Crystal record: K3Ta2NbO9 (P4/mmm)

The starting structure is that of KTaO3 (Pm-3m), with 1/3 of the Ta replaced by Nb in one ordered arrangement.

Structure relaxed by PBEsol in the program GPAW. Also run on that structure: the hybrid HSE06@PBE (GPAW) and SCAN (VASP). Relaxed separately: the machine-learned potential MACE-MPA-0.

Computing times, on virtual CPUs of a shared server
Method | k-points | One run
PBEsol (GPAW) | 7×7×2 | 3.2 min on 4 CPUs
SCAN (VASP) | 7×7×2 | not given
HSE06@PBE (GPAW) | 4×4×1 | 2.7 min on 4 CPUs
MACE-MPA-0 | n/a | under 1 s on 1 CPU
One run is the wall time to compute the 15-atom cell from scratch, at fixed geometry with those k-points, plus any analysis of its bands, orbitals and charges, which differs between methods.

data_K3Ta2NbO9
_symmetry_space_group_name_H-M 'P4/mmm'
_symmetry_Int_Tables_number 123
_cell_length_a 3.987
_cell_length_b 3.987
_cell_length_c 11.961
_cell_angle_alpha 90
_cell_angle_beta 90
_cell_angle_gamma 90
loop_
_atom_site_label
_atom_site_fract_x
_atom_site_fract_y
_atom_site_fract_z
O1 0 0.5 0
O2 0 0 0.1661
O3 0 0.5 0.333
O4 0 0 0.5
K1 0.5 0.5 0.1655
K2 0.5 0.5 0.5
Nb1 0 0 0
Ta1 0 0 0.3331

Ta has 6 O at 1.99 to 2.00 Å; Nb has 6 O at 1.99 Å.

At 0 K, MACE-MPA-0 finds it unstable, with imaginary vibration at the zone centre (down to 174i cm⁻¹).

Band gap (eV): PBEsol gives 1.57, HSE06@PBE gives 3.49, SCAN gives 2.00
Formation energy (eV/atom): PBEsol gives −2.684, MACE-MPA-0 gives −2.741
Volume per atom (Å³): PBEsol gives 12.68, MACE-MPA-0 gives 13.18
Bulk modulus (GPa): MACE-MPA-0 gives 170
Harmonic-mean electron mass (m_e): PBEsol gives 0.396

In PBEsol the gap is indirect; the valence edge is mainly O p; the conduction edge is mainly Nb d.

A sample of this composition has been made, with a cell that fits Pm-3m (Wang et al., 2008).